Relaxed structures: Cs2SnCl6

Hydrostatic pressure was applied to Cs2SnCl6. The atoms and the lattice relaxed at each pressure.

Cs2SnCl6 (Fm-3m), unstable to distortion according to a learned potential, relaxed in SCAN (VASP):
{"group": "Fm-3m", "cell": {"a": 10.374}, "sites": [["Cl", "24e", 0, 0, 0.2362], ["Cs", "8c", 0.25, 0.25, 0.25], ["Sn", "4a", 0, 0, 0]]}

Cs2SnCl6 (Fm-3m), at 0.5 GPa, relaxed in r2SCAN (our DFT code):
{"group": "Fm-3m", "cell": {"a": 10.352}, "sites": [["Cl", "24e", 0, 0, 0.2368], ["Cs", "8c", 0.25, 0.25, 0.25], ["Sn", "4a", 0, 0, 0]]}

Cs2SnCl6 (Fm-3m), at 0.5 GPa, relaxed in PBEsol (our DFT code):
{"group": "Fm-3m", "cell": {"a": 10.222}, "sites": [["Cl", "24e", 0, 0, 0.2395], ["Cs", "8c", 0.25, 0.25, 0.25], ["Sn", "4a", 0, 0, 0]]}

Cs2SnCl6 (Fm-3m), at 0.5 GPa, relaxed in SCAN (VASP):
{"group": "Fm-3m", "cell": {"a": 10.267}, "sites": [["Cl", "24e", 0, 0, 0.2384], ["Cs", "8c", 0.25, 0.25, 0.25], ["Sn", "4a", 0, 0, 0]]}

Cs2SnCl6 (Fm-3m), at 1 GPa, relaxed in r2SCAN (our DFT code):
{"group": "Fm-3m", "cell": {"a": 10.247}, "sites": [["Cl", "24e", 0, 0, 0.239], ["Cs", "8c", 0.25, 0.25, 0.25], ["Sn", "4a", 0, 0, 0]]}

Cs2SnCl6 (Fm-3m), at 1 GPa, relaxed in SCAN (VASP):
{"group": "Fm-3m", "cell": {"a": 10.193}, "sites": [["Cl", "24e", 0, 0, 0.2397], ["Cs", "8c", 0.25, 0.25, 0.25], ["Sn", "4a", 0, 0, 0]]}

Cs2SnCl6 (Fm-3m), at 2 GPa, relaxed in r2SCAN (our DFT code):
{"group": "Fm-3m", "cell": {"a": 10.087}, "sites": [["Cl", "24e", 0, 0, 0.2423], ["Cs", "8c", 0.25, 0.25, 0.25], ["Sn", "4a", 0, 0, 0]]}

Cs2SnCl6 (Fm-3m), at 2 GPa, relaxed in PBEsol (our DFT code):
{"group": "Fm-3m", "cell": {"a": 9.95}, "sites": [["Cl", "24e", 0, 0, 0.2452], ["Cs", "8c", 0.25, 0.25, 0.25], ["Sn", "4a", 0, 0, 0]]}

Cs2SnCl6 (Fm-3m), at 2 GPa, relaxed in SCAN (VASP):
{"group": "Fm-3m", "cell": {"a": 10.043}, "sites": [["Cl", "24e", 0, 0, 0.2427], ["Cs", "8c", 0.25, 0.25, 0.25], ["Sn", "4a", 0, 0, 0]]}
